Relaxed structures: BiFeO3

In BiFeO3, every Bi atom was replaced by Al, Ru, Sb or La. Each began in the structure of BiFeO3, and the atoms and the lattice relaxed within its symmetry.

BiFeO3 (R3c), spin-polarized, not the ground state, relaxed in PBEsol (VASP):
{"group": "R3c", "cell": {"a": 5.46, "c": 13.381}, "sites": [["Bi", "6a", 0, 0, 0.4898], ["Fe", "6a", 0, 0, 0.2153], ["O", "18b", 0.1109, 0.3452, 0.2902]]}

BiFeO3 (R3c), spin-polarized, not the ground state, relaxed in GAM (VASP) (doubtful):
{"group": "R3c", "cell": {"a": 5.719, "c": 14.836}, "sites": [["Bi", "6a", 0, 0, 0.4918], ["Fe", "6a", 0, 0, 0.271], ["O", "18b", 0.013, 0.4254, 0.0538]]}

AlFeO3 (R3c), spin-polarized, not the ground state, relaxed in PBEsol (VASP):
{"group": "R3c", "cell": {"a": 4.937, "c": 13.199}, "sites": [["Al", "6a", 0, 0, 0.4844], ["Fe", "6a", 0, 0, 0.2697], ["O", "18b", 0.0443, 0.349, 0.0567]]}

AlFeO3 (R3c), spin-polarized, not the ground state, relaxed in GAM (VASP):
{"group": "R3c", "cell": {"a": 4.995, "c": 13.402}, "sites": [["Al", "6a", 0, 0, 0.015], ["Fe", "6a", 0, 0, 0.2306], ["O", "18b", 0.0142, 0.3777, 0.2767]]}

SbFeO3 (R3c), spin-polarized, not the ground state, unstable to distortion according to a learned potential, relaxed in PBEsol (VASP):
{"group": "R3c", "cell": {"a": 5.569, "c": 13.976}, "sites": [["Fe", "6a", 0, 0, 0.2759], ["O", "18b", 0.0242, 0.4477, 0.0535], ["Sb", "6a", 0, 0, 0.4879]]}

LaFeO3 (R-3c), spin-polarized, relaxed in PBEsol (VASP):
{"group": "R-3c", "cell": {"a": 5.442, "c": 13.09}, "sites": [["Fe", "6b", 0, 0, 0], ["La", "6a", 0, 0, 0.25], ["O", "18e", 0, 0.4503, 0.75]]}

LaFeO3 (R-3c), spin-polarized, relaxed in GAM (VASP) (doubtful):
{"group": "R-3c", "cell": {"a": 5.695, "c": 13.685}, "sites": [["Fe", "6b", 0, 0, 0], ["La", "6a", 0, 0, 0.25], ["O", "18e", 0, 0.4187, 0.75]]}
